Relaxed structures: Li2ScMnS4

In Li2ScMnS4, one Sc atom in 4 was replaced by Ti or Cd. All runs used one cell of 32 atoms, in which the atoms and the lattice relaxed.

Li2ScMnS4 (P2/m), spin-polarized, relaxed in HSE06:
{"group": "P2/m", "cell": {"a": 6.178, "b": 3.665, "c": 6.358, "beta": 108.17}, "sites": [["Li", "1a", 0, 0, 0], ["Li", "1e", 0.5, 0.5, 0], ["Mn", "1f", 0, 0.5, 0.5], ["S", "2m", 0.244, 0, 0.7414], ["S", "2n", 0.2383, 0.5, 0.2698], ["Sc", "1g", 0.5, 0, 0.5]]}

Li2ScMnS4 (P2/m), spin-polarized, relaxed in HSE12s:
{"group": "P2/m", "cell": {"a": 6.212, "b": 3.663, "c": 6.37, "beta": 108.23}, "sites": [["Li", "1a", 0, 0, 0], ["Li", "1e", 0.5, 0.5, 0], ["Mn", "1f", 0, 0.5, 0.5], ["S", "2m", 0.2452, 0, 0.7417], ["S", "2n", 0.2422, 0.5, 0.2679], ["Sc", "1g", 0.5, 0, 0.5]]}

Ti substituting for Sc in Li2ScMnS4 (P2/m), 1 in 4, spin-polarized, relaxed in r2SCAN:
{"group": "C2/m", "cell": {"a": 12.386, "b": 14.529, "c": 7.352, "beta": 124.72}, "sites": [["Li", "2a", 0, 0, 0], ["Li", "2b", 0, 0.5, 0], ["Li", "4g", 0, 0.2533, 0], ["Li", "8j", 0.2499, 0.1271, 0.0011], ["Mn", "8j", 0.2495, 0.3747, 0.4976], ["S", "4i", 0.2364, 0, 0.7349], ["S", "4i", 0.2497, 0.5, 0.7323], ["S", "8j", 0.009, 0.3749, 0.2619], ["S", "8j", 0.0096, 0.1199, 0.2718], ["S", "8j", 0.2497, 0.2487, 0.7394], ["Sc", "2d", 0, 0.5, 0.5], ["Sc", "4h", 0, 0.2498, 0.5], ["Ti", "2c", 0, 0, 0.5]]}

Ti substituting for Sc in Li2ScMnS4 (P2/m), 1 in 4, spin-polarized, relaxed in PBEsol:
{"group": "C2/m", "cell": {"a": 12.22, "b": 14.251, "c": 7.235, "beta": 124.49}, "sites": [["Li", "2a", 0, 0, 0], ["Li", "2b", 0, 0.5, 0], ["Li", "4g", 0, 0.25, 0], ["Li", "8j", 0.2493, 0.3739, 0.9975], ["Mn", "8j", 0.2493, 0.3747, 0.4988], ["S", "4i", 0.2394, 0, 0.7281], ["S", "4i", 0.249, 0, 0.266], ["S", "8j", 0.0086, 0.3747, 0.2587], ["S", "8j", 0.0088, 0.1201, 0.2682], ["S", "8j", 0.2492, 0.2505, 0.2632], ["Sc", "2d", 0, 0.5, 0.5], ["Sc", "4h", 0, 0.2498, 0.5], ["Ti", "2c", 0, 0, 0.5]]}

Ti substituting for Sc in Li2ScMnS4 (P2/m), 1 in 4, spin-polarized, relaxed in HSE06:
{"group": "C2/m", "cell": {"a": 12.363, "b": 14.585, "c": 7.369, "beta": 124.89}, "sites": [["Li", "2a", 0, 0, 0], ["Li", "2b", 0, 0.5, 0], ["Li", "4g", 0, 0.2556, 0], ["Li", "8j", 0.2488, 0.1283, 0.9956], ["Mn", "8j", 0.249, 0.3748, 0.4946], ["S", "4i", 0.2342, 0, 0.7454], ["S", "4i", 0.2497, 0.5, 0.7284], ["S", "8j", 0.009, 0.375, 0.263], ["S", "8j", 0.0117, 0.1194, 0.2752], ["S", "8j", 0.2498, 0.2473, 0.7427], ["Sc", "2d", 0, 0.5, 0.5], ["Sc", "4h", 0, 0.2491, 0.5], ["Ti", "2c", 0, 0, 0.5]]}

Ti substituting for Sc in Li2ScMnS4 (P2/m), 1 in 4, spin-polarized, relaxed in HSE12s:
{"group": "C2/m", "cell": {"a": 12.411, "b": 14.605, "c": 7.382, "beta": 124.98}, "sites": [["Li", "2a", 0, 0, 0], ["Li", "2b", 0, 0.5, 0], ["Li", "4g", 0, 0.2566, 0], ["Li", "8j", 0.249, 0.1283, 0.9943], ["Mn", "8j", 0.2489, 0.3748, 0.4944], ["S", "4i", 0.2333, 0, 0.7456], ["S", "4i", 0.2493, 0.5, 0.7291], ["S", "8j", 0.0072, 0.375, 0.262], ["S", "8j", 0.0097, 0.119, 0.2745], ["S", "8j", 0.2494, 0.2475, 0.7432], ["Sc", "2d", 0, 0.5, 0.5], ["Sc", "4h", 0, 0.249, 0.5], ["Ti", "2c", 0, 0, 0.5]]}

Cd substituting for Sc in Li2ScMnS4 (P2/m), 1 in 4, spin-polarized, relaxed in r2SCAN:
{"group": "C2/m", "cell": {"a": 12.502, "b": 14.535, "c": 7.363, "beta": 124.88}, "sites": [["Cd", "2c", 0, 0, 0.5], ["Li", "2a", 0, 0, 0], ["Li", "2b", 0, 0.5, 0], ["Li", "4g", 0, 0.2518, 0], ["Li", "8j", 0.2475, 0.1229, 0.9948], ["Mn", "8j", 0.2496, 0.3746, 0.5033], ["S", "4i", 0.2435, 0.5, 0.2691], ["S", "4i", 0.2489, 0.5, 0.7407], ["S", "8j", 0.0135, 0.3749, 0.2694], ["S", "8j", 0.0169, 0.1291, 0.261], ["S", "8j", 0.2486, 0.2488, 0.735], ["Sc", "2d", 0, 0.5, 0.5], ["Sc", "4h", 0, 0.2473, 0.5]]}

Cd substituting for Sc in Li2ScMnS4 (P2/m), 1 in 4, spin-polarized, relaxed in PBEsol:
{"group": "C2/m", "cell": {"a": 12.332, "b": 14.278, "c": 7.269, "beta": 124.83}, "sites": [["Cd", "2c", 0, 0, 0.5], ["Li", "2a", 0, 0, 0], ["Li", "2b", 0, 0.5, 0], ["Li", "4g", 0, 0.2535, 0], ["Li", "8j", 0.2477, 0.123, 0.9947], ["Mn", "8j", 0.249, 0.3744, 0.5029], ["S", "4i", 0.2427, 0.5, 0.271], ["S", "4i", 0.2499, 0, 0.263], ["S", "8j", 0.0125, 0.3747, 0.2665], ["S", "8j", 0.0172, 0.1288, 0.2584], ["S", "8j", 0.25, 0.252, 0.2668], ["Sc", "2d", 0, 0.5, 0.5], ["Sc", "4h", 0, 0.2466, 0.5]]}

Cd substituting for Sc in Li2ScMnS4 (P2/m), 1 in 4, spin-polarized, relaxed in HSE06:
{"group": "C2/m", "cell": {"a": 12.504, "b": 14.564, "c": 7.379, "beta": 125.01}, "sites": [["Cd", "2c", 0, 0, 0.5], ["Li", "2a", 0, 0, 0], ["Li", "2b", 0, 0.5, 0], ["Li", "4g", 0, 0.2502, 0], ["Li", "8j", 0.2464, 0.1244, 0.9976], ["Mn", "8j", 0.2496, 0.3748, 0.5075], ["S", "4i", 0.2432, 0.5, 0.2778], ["S", "4i", 0.2479, 0.5, 0.7538], ["S", "8j", 0.0156, 0.375, 0.2718], ["S", "8j", 0.0175, 0.1295, 0.2625], ["S", "8j", 0.2484, 0.2529, 0.7384], ["Sc", "2d", 0, 0.5, 0.5], ["Sc", "4h", 0, 0.2482, 0.5]]}

Cd substituting for Sc in Li2ScMnS4 (P2/m), 1 in 4, spin-polarized, relaxed in HSE12s:
{"group": "C2/m", "cell": {"a": 12.539, "b": 14.61, "c": 7.391, "beta": 125.07}, "sites": [["Cd", "2c", 0, 0, 0.5], ["Li", "2a", 0, 0, 0], ["Li", "2b", 0, 0.5, 0], ["Li", "4g", 0, 0.25, 0], ["Li", "8j", 0.2461, 0.1244, 0.9982], ["Mn", "8j", 0.2497, 0.3748, 0.5075], ["S", "4i", 0.2432, 0.5, 0.2759], ["S", "4i", 0.2474, 0.5, 0.7553], ["S", "8j", 0.0141, 0.3751, 0.2709], ["S", "8j", 0.0155, 0.1296, 0.2616], ["S", "8j", 0.248, 0.2531, 0.7399], ["Sc", "2d", 0, 0.5, 0.5], ["Sc", "4h", 0, 0.2485, 0.5]]}
